Relaxed structures: Nb2AsP

A uniaxial stress strained Nb2AsP along [001]. Positive strain is tensile. Indices refer to the conventional cell of the ordered crystal (Cm). On the tetragonal axes of the simpler crystal in which P and As aren't told apart, [001] is of the type <100>. The atoms and the rest of the lattice relaxed, so that the only stress is the imposed one.

Nb2AsP (Cm), relaxed in PBEsol (GPAW):
{"group": "Cm", "cell": {"a": 11.92, "b": 3.383, "c": 10.123, "beta": 106.35}, "sites": [["As", "2a", 0.1695, 0.5, 0.3919], ["As", "2a", 0.4163, 0.5, 0.9696], ["As", "2a", 0.4183, 0.5, 0.3073], ["Nb", "2a", 0.0017, 0.5, 0.8291], ["Nb", "2a", 0.0021, 0.5, 0.1644], ["Nb", "2a", 0.2443, 0, 0.9142], ["Nb", "2a", 0.2467, 0, 0.2417], ["Nb", "2a", 0.253, 0, 0.5911], ["Nb", "2a", 0.4999, 0, 0.5083], ["P", "2a", 0.1654, 0.5, 0.0525], ["P", "2a", 0.1684, 0.5, 0.7232], ["P", "2a", 0.4185, 0.5, 0.6415]]}

Nb2AsP (Cm), relaxed in LDA (SIESTA):
{"group": "Cm", "cell": {"a": 11.893, "b": 3.375, "c": 10.101, "beta": 106.35}, "sites": [["As", "2a", 0.1698, 0.5, 0.3921], ["As", "2a", 0.4161, 0.5, 0.9694], ["As", "2a", 0.4184, 0.5, 0.3074], ["Nb", "2a", 0.0018, 0.5, 0.8287], ["Nb", "2a", 0.0023, 0.5, 0.1642], ["Nb", "2a", 0.2439, 0, 0.914], ["Nb", "2a", 0.2466, 0, 0.2411], ["Nb", "2a", 0.2532, 0, 0.5917], ["Nb", "2a", 0.4999, 0, 0.509], ["P", "2a", 0.1653, 0.5, 0.0522], ["P", "2a", 0.1683, 0.5, 0.7233], ["P", "2a", 0.4186, 0.5, 0.6417]]}

Nb2AsP (Cm), -2% uniaxial strain along [001], relaxed in PBEsol (GPAW):
{"group": "Cm", "cell": {"a": 11.969, "b": 3.41, "c": 9.921, "beta": 105.97}, "sites": [["As", "2a", 0.1696, 0.5, 0.392], ["As", "2a", 0.4153, 0.5, 0.9694], ["As", "2a", 0.4174, 0.5, 0.3069], ["Nb", "2a", 0.0017, 0.5, 0.8292], ["Nb", "2a", 0.0017, 0.5, 0.1644], ["Nb", "2a", 0.2451, 0, 0.9146], ["Nb", "2a", 0.2475, 0, 0.2422], ["Nb", "2a", 0.2541, 0, 0.5913], ["Nb", "2a", 0.4995, 0, 0.5078], ["P", "2a", 0.1656, 0.5, 0.0528], ["P", "2a", 0.1687, 0.5, 0.723], ["P", "2a", 0.418, 0.5, 0.6412]]}

Nb2AsP (Cm), -1% uniaxial strain along [001], relaxed in PBEsol (GPAW):
{"group": "Cm", "cell": {"a": 11.944, "b": 3.397, "c": 10.022, "beta": 106.16}, "sites": [["As", "2a", 0.1696, 0.5, 0.3919], ["As", "2a", 0.4158, 0.5, 0.9695], ["As", "2a", 0.4179, 0.5, 0.3071], ["Nb", "2a", 0.0017, 0.5, 0.8292], ["Nb", "2a", 0.0019, 0.5, 0.1644], ["Nb", "2a", 0.2447, 0, 0.9144], ["Nb", "2a", 0.2471, 0, 0.2419], ["Nb", "2a", 0.2535, 0, 0.5912], ["Nb", "2a", 0.4997, 0, 0.508], ["P", "2a", 0.1655, 0.5, 0.0526], ["P", "2a", 0.1686, 0.5, 0.7231], ["P", "2a", 0.4183, 0.5, 0.6414]]}

Nb2AsP (Cm), +1% uniaxial strain along [001], relaxed in PBEsol (GPAW):
{"group": "Cm", "cell": {"a": 11.898, "b": 3.37, "c": 10.224, "beta": 106.54}, "sites": [["As", "2a", 0.1695, 0.5, 0.3918], ["As", "2a", 0.4167, 0.5, 0.9697], ["As", "2a", 0.4188, 0.5, 0.3075], ["Nb", "2a", 0, 0.5, 0.5085], ["Nb", "2a", 0.0017, 0.5, 0.8289], ["Nb", "2a", 0.0023, 0.5, 0.1645], ["Nb", "2a", 0.244, 0, 0.914], ["Nb", "2a", 0.2463, 0, 0.2415], ["Nb", "2a", 0.2525, 0, 0.591], ["P", "2a", 0.1653, 0.5, 0.0523], ["P", "2a", 0.1683, 0.5, 0.7234], ["P", "2a", 0.4187, 0.5, 0.6416]]}

Nb2AsP (Cm), +2% uniaxial strain along [001], relaxed in PBEsol (GPAW):
{"group": "Cm", "cell": {"a": 11.878, "b": 3.357, "c": 10.326, "beta": 106.74}, "sites": [["As", "2a", 0.1694, 0.5, 0.3917], ["As", "2a", 0.4172, 0.5, 0.9698], ["As", "2a", 0.4193, 0.5, 0.3076], ["Nb", "2a", 0.0002, 0.5, 0.5087], ["Nb", "2a", 0.0017, 0.5, 0.8288], ["Nb", "2a", 0.0025, 0.5, 0.1644], ["Nb", "2a", 0.2436, 0, 0.9139], ["Nb", "2a", 0.246, 0, 0.2413], ["Nb", "2a", 0.2521, 0, 0.591], ["P", "2a", 0.1652, 0.5, 0.0522], ["P", "2a", 0.1681, 0.5, 0.7235], ["P", "2a", 0.4189, 0.5, 0.6418]]}

Nb2AsP (Cm), +2% uniaxial strain along [001], relaxed in LDA (SIESTA):
{"group": "Cm", "cell": {"a": 11.85, "b": 3.35, "c": 10.302, "beta": 106.73}, "sites": [["As", "2a", 0.1698, 0.5, 0.392], ["As", "2a", 0.417, 0.5, 0.9696], ["As", "2a", 0.4193, 0.5, 0.3077], ["Nb", "2a", 0.0002, 0.5, 0.5094], ["Nb", "2a", 0.0017, 0.5, 0.8285], ["Nb", "2a", 0.0026, 0.5, 0.1642], ["Nb", "2a", 0.2432, 0, 0.9136], ["Nb", "2a", 0.2458, 0, 0.2407], ["Nb", "2a", 0.2523, 0, 0.5916], ["P", "2a", 0.1652, 0.5, 0.052], ["P", "2a", 0.1681, 0.5, 0.7235], ["P", "2a", 0.4191, 0.5, 0.6419]]}

Nb2AsP (Cm), +2% uniaxial strain along [001], other dimensions held, relaxed in PBEsol (GPAW):
{"group": "Cm", "cell": {"a": 11.939, "b": 3.383, "c": 10.326, "beta": 106.66}, "sites": [["As", "2a", 0.1694, 0.5, 0.3918], ["As", "2a", 0.417, 0.5, 0.9698], ["As", "2a", 0.419, 0.5, 0.3075], ["Nb", "2a", 0.0001, 0.5, 0.5087], ["Nb", "2a", 0.0018, 0.5, 0.8288], ["Nb", "2a", 0.0024, 0.5, 0.1644], ["Nb", "2a", 0.2438, 0, 0.9139], ["Nb", "2a", 0.2461, 0, 0.2414], ["Nb", "2a", 0.2524, 0, 0.5911], ["P", "2a", 0.1653, 0.5, 0.0523], ["P", "2a", 0.1682, 0.5, 0.7234], ["P", "2a", 0.4188, 0.5, 0.6417]]}
